Relaxed structures: TaNbP2

One point defect at a time was put into TaNbP2: P vacancy (site 1 of 2); Ta vacancy; Ta-on-Nb antisite. The perfect cell has 32 atoms. Its lattice was held, and the atoms relaxed.

A neutral P vacancy (site 1 of 2) in TaNbP2 (Pc), 32-atom cell, relaxed in PBEsol:
31
Lattice="4.9722 -1.6574 -5.6435 -1.6574 4.9722 -5.6435 6.6293 6.6293 -0.0001" pbc="T T T"
Ta 4.961 4.964 -11.283
Ta 8.292 8.293 -11.277
P 3.315 3.312 -10.362
Nb 4.976 3.316 -8.467
Ta 4.956 6.625 -8.453
Nb 8.292 6.634 -8.472
Ta 8.282 9.938 -8.462
P 6.628 4.999 -7.561
P 6.624 8.253 -7.569
P 3.309 1.659 -7.528
P 3.322 4.976 -7.523
Nb 6.629 9.943 -5.65
Nb 3.322 0.004 -5.64
Ta 3.315 3.314 -5.637
Nb 6.633 3.32 -5.643
Nb 3.329 6.624 -5.641
Ta 6.624 6.628 -5.64
P 1.651 1.657 -4.713
P 5.007 1.664 -4.708
P 8.285 4.943 -4.715
P 1.657 5.011 -4.719
P 4.976 4.969 -4.718
P 4.951 8.287 -4.71
Nb 3.329 1.661 -2.834
Ta 3.309 4.968 -2.825
Nb 6.634 4.976 -2.821
Ta 6.614 8.283 -2.819
P 1.658 0.012 -1.886
P 1.672 3.309 -1.87
P 4.966 3.318 -1.863
P 4.958 6.62 -1.881

A neutral Ta vacancy in TaNbP2 (Pc), 32-atom cell, relaxed in PBEsol:
31
Lattice="4.9722 -1.6574 -5.6435 -1.6574 4.9722 -5.6435 6.6293 6.6293 -0.0001" pbc="T T T"
Ta 4.962 4.965 -11.274
P 3.301 3.269 -10.412
P 6.612 6.643 -10.379
Nb 4.949 3.311 -8.475
Ta 1.659 3.368 -8.509
Ta 4.972 6.647 -8.461
Nb 8.318 6.571 -8.502
P 6.664 8.301 -7.553
P 3.277 1.662 -7.543
P 3.321 4.979 -7.518
P 6.629 4.951 -7.534
Nb 3.307 0.015 -5.644
Nb 0.037 3.317 -5.638
Ta 3.31 3.313 -5.629
Nb 6.604 3.317 -5.632
Nb 3.317 6.633 -5.635
Ta 6.637 6.622 -5.64
P 8.301 4.926 -4.769
P 4.981 8.319 -4.767
P 1.655 1.647 -4.677
P 4.968 1.654 -4.692
P 1.657 4.983 -4.686
P 4.973 4.977 -4.692
Nb 3.332 1.675 -2.807
Ta 3.33 4.961 -2.816
Nb 6.647 4.972 -2.837
Ta 6.585 8.284 -2.831
P 1.646 -0.007 -1.892
P 1.656 3.328 -1.884
P 4.982 3.322 -1.816
P 4.976 6.634 -1.822

A neutral Ta-on-Nb antisite in TaNbP2 (Pc), 32-atom cell, relaxed in PBEsol:
32
Lattice="4.9722 -1.6574 -5.6435 -1.6574 4.9722 -5.6435 6.6293 6.6293 -0.0001" pbc="T T T"
Ta 4.969 4.967 -11.282
P 3.312 3.31 -10.356
P 6.626 6.625 -10.355
Nb 4.973 3.318 -8.468
Ta 4.97 6.628 -8.459
Nb 8.288 6.631 -8.47
Ta 8.284 9.941 -8.461
P 3.317 1.659 -7.534
P 3.312 4.97 -7.535
P 6.632 4.974 -7.53
P 6.627 8.284 -7.534
Nb 3.318 0.002 -5.647
Nb 0.003 3.317 -5.648
Ta 3.315 3.313 -5.64
Ta 6.633 3.317 -5.645
Ta 9.936 3.313 -5.64
Nb 3.318 6.631 -5.646
Ta 6.625 6.63 -5.638
P 1.655 1.656 -4.713
P 4.975 1.659 -4.712
P 1.661 4.974 -4.711
P 4.97 4.97 -4.711
P 8.288 4.977 -4.712
P 4.974 8.292 -4.712
Ta -0.002 1.655 -2.816
Nb 3.318 1.661 -2.827
Ta 3.315 4.969 -2.814
Nb 6.632 4.973 -2.827
P 1.66 0.002 -1.891
P 1.655 3.313 -1.887
P 4.975 3.316 -1.889
P 4.971 6.627 -1.891
